Relaxed structures: RuNi2AgAl4

In RuNi2AgAl4, one Ag atom in 4 was replaced by Li or Cu. All runs used one cell of 32 atoms, in which the atoms and the lattice relaxed.

Li substituting for Ag in RuNi2AgAl4 (P4/mmm), 1 in 4, relaxed in LDA (VASP):
{"group": "I4/mmm", "cell": {"a": 8.299, "c": 11.75}, "sites": [["Ag", "2a", 0, 0, 0], ["Ag", "4c", 0, 0.5, 0], ["Al", "16n", 0, 0.2454, 0.3724], ["Al", "16n", 0, 0.2505, 0.1306], ["Li", "2b", 0, 0, 0.5], ["Ni", "4d", 0, 0.5, 0.25], ["Ni", "4e", 0, 0, 0.2506], ["Ni", "8h", 0.246, 0.246, 0.5], ["Ru", "8f", 0.25, 0.25, 0.25]]}

Cu substituting for Ag in RuNi2AgAl4 (P4/mmm), 1 in 4, relaxed in LDA (VASP):
{"group": "I4/mmm", "cell": {"a": 8.283, "c": 11.768}, "sites": [["Ag", "2b", 0, 0, 0.5], ["Ag", "4c", 0, 0.5, 0], ["Al", "16n", 0, 0.2433, 0.1264], ["Al", "16n", 0, 0.2508, 0.3688], ["Cu", "2a", 0, 0, 0], ["Ni", "4d", 0, 0.5, 0.25], ["Ni", "4e", 0, 0, 0.2488], ["Ni", "8h", 0.25, 0.25, 0.5], ["Ru", "8f", 0.25, 0.25, 0.25]]}
